Relaxed structures: Y2TaNbO8

One point defect at a time was put into Y2TaNbO8: Y vacancy (site 1 of 2); Nb-on-Y antisite (site 1 of 2); Y vacancy (site 2 of 2). The perfect cell has 24 atoms. Its lattice was held, and the atoms relaxed.

A neutral Y vacancy (site 1 of 2) in Y2TaNbO8 (C2), 24-atom cell, spin-polarized, relaxed in PBEsol:
23
Lattice="0.1611 -5.451 3.818 0.1611 5.451 3.818 -6.963 0 -0.0355" pbc="T T T"
O -2.426 -0.341 0.855
Nb -4.324 1.149 1.003
O -6.073 -0.233 1.13
O -4.561 -2.302 2.506
O -1.331 2.981 2.574
O -4.157 0.316 2.741
Ta -5.972 -1.112 2.832
Y -2.49 -1.418 2.85
O -0.823 0.316 2.959
O -3.65 2.981 3.127
O -0.42 -2.302 3.195
O -2.716 -3.171 4.373
O -5.871 -0.233 4.535
O -6.237 2.313 4.52
Y -0.626 -4.052 4.717
Nb -0.657 1.149 4.697
O -2.554 -0.341 4.846
Y -4.193 1.399 4.801
O -5.545 -3.138 4.963
O -2.104 2.28 5.146
O -0.681 0.342 6.467
Ta -2.329 -0.954 6.668
O -3.978 0.342 6.869

A neutral Nb-on-Y antisite (site 1 of 2) in Y2TaNbO8 (C2), 24-atom cell, spin-polarized, relaxed in r2SCAN:
24
Lattice="0.1606 -5.4869 3.8236 0.1606 5.4869 3.8236 -7.0221 0 -0.0321" pbc="T T T"
O -2.489 -0.35 0.778
Nb -4.358 1.159 0.929
O -6.22 -0.356 1.041
O -4.629 -2.307 2.519
O -1.049 3.196 2.533
O -4.21 0.342 2.686
Ta -6.024 -1.104 2.84
Nb -6.024 4.014 2.84
Y -2.513 -1.428 2.856
O -0.815 0.342 3.025
O -0.396 -2.307 3.192
O -3.977 3.196 3.178
O -6.303 2.352 4.35
O -2.766 -3.187 4.428
O -5.828 -0.356 4.638
Y -0.65 -4.061 4.76
Nb -0.668 1.159 4.782
Y -4.215 1.426 4.775
O -2.536 -0.35 4.934
O -2.1 2.3 5.107
O -5.584 -3.135 5.153
O -0.472 0.307 6.513
Ta -2.352 -1.156 6.679
O -4.233 0.307 6.845

A neutral Nb-on-Y antisite (site 1 of 2) in Y2TaNbO8 (C2), 24-atom cell, spin-polarized, relaxed in PBEsol:
24
Lattice="0.1611 -5.451 3.818 0.1611 5.451 3.818 -6.963 0 -0.0355" pbc="T T T"
O -2.502 -0.313 0.786
Nb -4.319 1.125 0.923
O -6.145 -0.366 1.004
O -4.593 -2.313 2.514
O -1.024 3.188 2.507
O -4.202 0.325 2.706
Ta -5.972 -1.079 2.832
Nb -5.972 3.96 2.832
Y -2.49 -1.429 2.85
O -0.779 0.325 2.994
O -0.387 -2.313 3.187
O -3.957 3.188 3.193
O -6.258 2.356 4.272
O -2.744 -3.142 4.423
O -5.799 -0.366 4.661
Y -0.636 -4.025 4.751
Nb -0.662 1.125 4.778
Y -4.183 1.426 4.767
O -2.479 -0.313 4.914
O -2.075 2.309 5.096
O -5.525 -3.095 5.211
O -0.438 0.276 6.532
Ta -2.329 -1.124 6.668
O -4.22 0.276 6.804

A neutral Y vacancy (site 2 of 2) in Y2TaNbO8 (C2), 24-atom cell, spin-polarized, relaxed in r2SCAN:
23
Lattice="0.1606 -5.4869 3.8236 0.1606 5.4869 3.8236 -7.0221 0 -0.0321" pbc="T T T"
O -2.451 -0.344 0.87
Nb -4.349 1.188 0.936
O -6.246 -0.344 1.002
O -1.087 3.235 2.485
O -4.602 -2.356 2.624
O -4.305 0.237 2.614
Ta -5.883 -1.093 2.714
Y -2.585 -1.395 2.898
O -0.919 0.384 2.972
O -3.935 3.131 3.071
O -0.428 -2.252 3.243
O -2.743 -3.196 4.418
O -6.079 -0.436 4.532
O -6.538 2.473 4.462
Y -0.677 -4.093 4.775
Nb -0.677 0.966 4.775
O -2.297 -0.436 4.986
O -5.633 -3.196 5.101
O -1.839 2.473 5.057
Y -5.792 -1.395 6.621
O -0.435 0.384 6.579
Ta -2.493 -1.093 6.805
O -4.071 0.237 6.905
